Relaxed structures: Ba3Sn2As4

A uniaxial stress strained Ba3Sn2As4 along [001]. Positive strain is tensile. The atoms and the rest of the lattice relaxed, so that the only stress is the imposed one.

Ba3Sn2As4 (P21/c), relaxed in LDA (VASP):
{"group": "P2_1/c", "cell": {"a": 7.965, "b": 19.57, "c": 7.864, "beta": 112.11}, "sites": [["As", "4e", 0.0015, 0.5524, 0.7521], ["As", "4e", 0.0313, 0.1827, 0.2155], ["As", "4e", 0.4852, 0.6994, 0.7848], ["As", "4e", 0.4994, 0.0639, 0.2475], ["Ba", "4e", 0.2121, 0.6825, 0.0078], ["Ba", "4e", 0.2591, 0.5648, 0.5125], ["Ba", "4e", 0.2621, 0.061, 0.5066], ["Sn", "4e", 0.2082, 0.1223, 0.0246], ["Sn", "4e", 0.3155, 0.2417, 0.8993]]}

Ba3Sn2As4 (P21/c), +1.2% uniaxial strain along [001], relaxed in LDA (VASP):
{"group": "P2_1/c", "cell": {"a": 7.931, "b": 19.509, "c": 7.959, "beta": 112.11}, "sites": [["As", "4e", 0.0001, 0.5529, 0.7498], ["As", "4e", 0.0314, 0.1826, 0.2158], ["As", "4e", 0.4855, 0.6991, 0.7856], ["As", "4e", 0.4998, 0.5637, 0.2521], ["Ba", "4e", 0.2114, 0.6826, 0.0082], ["Ba", "4e", 0.2602, 0.5651, 0.5128], ["Ba", "4e", 0.2612, 0.0605, 0.5047], ["Sn", "4e", 0.2089, 0.1225, 0.026], ["Sn", "4e", 0.3165, 0.2418, 0.8996]]}

Ba3Sn2As4 (P21/c), +2.4% uniaxial strain along [001], relaxed in LDA (VASP):
{"group": "P2_1/c", "cell": {"a": 7.898, "b": 19.453, "c": 8.053, "beta": 112.14}, "sites": [["As", "4e", 0.0011, 0.0533, 0.7524], ["As", "4e", 0.0315, 0.1824, 0.216], ["As", "4e", 0.4856, 0.6989, 0.7864], ["As", "4e", 0.4991, 0.5636, 0.2517], ["Ba", "4e", 0.2106, 0.6826, 0.0085], ["Ba", "4e", 0.2604, 0.06, 0.503], ["Ba", "4e", 0.2615, 0.5653, 0.5131], ["Sn", "4e", 0.2095, 0.1227, 0.0272], ["Sn", "4e", 0.3176, 0.2419, 0.8998]]}

Ba3Sn2As4 (P21/c), +3.6% uniaxial strain along [001], relaxed in LDA (VASP):
{"group": "P2_1/c", "cell": {"a": 7.867, "b": 19.403, "c": 8.148, "beta": 112.21}, "sites": [["As", "4e", 0.0021, 0.0538, 0.7544], ["As", "4e", 0.0314, 0.1823, 0.2163], ["As", "4e", 0.4858, 0.6987, 0.7871], ["As", "4e", 0.4983, 0.5635, 0.2514], ["Ba", "4e", 0.2097, 0.6828, 0.0087], ["Ba", "4e", 0.2597, 0.0596, 0.5014], ["Ba", "4e", 0.2627, 0.5655, 0.5134], ["Sn", "4e", 0.2099, 0.123, 0.0284], ["Sn", "4e", 0.3185, 0.2419, 0.8999]]}

Ba3Sn2As4 (P21/c), +3.6% uniaxial strain along [001], other dimensions held, relaxed in LDA (VASP):
{"group": "P2_1/c", "cell": {"a": 8.006, "b": 19.57, "c": 8.148, "beta": 112.83}, "sites": [["As", "4e", 0.001, 0.0542, 0.7529], ["As", "4e", 0.0338, 0.1823, 0.2151], ["As", "4e", 0.488, 0.6987, 0.7851], ["As", "4e", 0.4997, 0.0638, 0.2477], ["Ba", "4e", 0.2122, 0.6829, 0.0081], ["Ba", "4e", 0.2601, 0.5646, 0.5119], ["Ba", "4e", 0.2602, 0.0596, 0.5018], ["Sn", "4e", 0.2094, 0.1234, 0.0274], ["Sn", "4e", 0.3178, 0.2419, 0.9005]]}
